YHfCu4 (P4/mmm)

The starting structure is a calculated one from the Open Quantum Materials Database.

How was it computed?
Our DFT code relaxed the cell in r2SCAN, with our DFT code's soft PAW datasets, plane waves to 500 eV, Gaussian smearing of 0.1 eV. A copy was also relaxed with PBEsol (our DFT code).

Computing times, on virtual CPUs of a shared AMD EPYC server
Method | k-points | One run
r2SCAN (our DFT code) | 12×12×5 | 63 s on 1 CPU
PBEsol (our DFT code) | 12×12×5 | 34 s on 1 CPU
mBEEF (VASP) | 12×12×5 | not given
r2SCAN+SOC (our DFT code) | 12×12×5 | 2.3 min on 16 CPUs
HSE06 (our DFT code) | 10×10×4 | 61 s on 6 CPUs
One run is the wall time to compute the 6-atom cell from scratch, at fixed geometry with those k-points, plus any analysis of its bands, orbitals and charges, which differs between methods.

The plasma energy is the unscreened one, from the bands' slopes on the Fermi surface, which was sampled on a fine grid of its own, and not on the k-mesh. It is not the plasmon's energy, which is shifted by transitions between bands. Among metals that have been measured, Drude fits to optical data mostly come within 10% of such values for simple and noble metals. They are up to about 40% lower for transition metals and their compounds, and lower still for strongly correlated ones. The mean over directions is a root mean square, and can be far from the value in any one direction: here the values in the basal plane and along c differ by a factor of up to 2.0. Spin-orbit coupling can matter with Hf: in tests on metals with 5d elements, it lowered the plasma energy by 5% typically and 17% at most. The resistivity is only the part that phonons cause in a perfect, ordered crystal, by the Boltzmann equation with harmonic phonons and no thermal expansion. In tests, half of 74 compounds measured 1.1 to 2 times r2SCAN's value, or 1.2 to 2.1 times PBEsol's, in part from their defects. A quarter measured more, carbides often several times as much, and a few about a third less than was computed. Spin-orbit coupling is left out, and can matter with Hf: in tests with Ta, W, Re, Ir and Pt, leaving it out put the resistivity 4 to 36% low. The mean over directions is the inverse of the mean conductivity, and is near a polycrystal's value.

Where are the atoms?
Tetragonal, P4/mmm (No. 123), with a = 3.348 Å, c = 8.606 Å
Cu 2g (0, 0, 0.336), 2h (1/2, 1/2, 0.195)
Y 1a (0, 0, 0)
Hf 1d (1/2, 1/2, 1/2)

What is known of its stability?
At 0 K, r2SCAN finds no imaginary vibration in a supercell of 192 atoms, though the machine-learned potential PET-OMAD-S finds a vibration that is very soft or unstable.

What does the calculation predict?
Method | Formation energy (eV/atom) | Volume per atom (Å³) | Resistivity from phonons at 300 K (mean over directions), in μΩ cm | Drude plasma energy (mean over directions), in eV
r2SCAN | −0.134 | 16.08 | 22.9 | 3.70
PBEsol | −0.139 | 15.72 | 25.8 | 3.80

It has no band gap in r2SCAN. It has none in HSE06 either.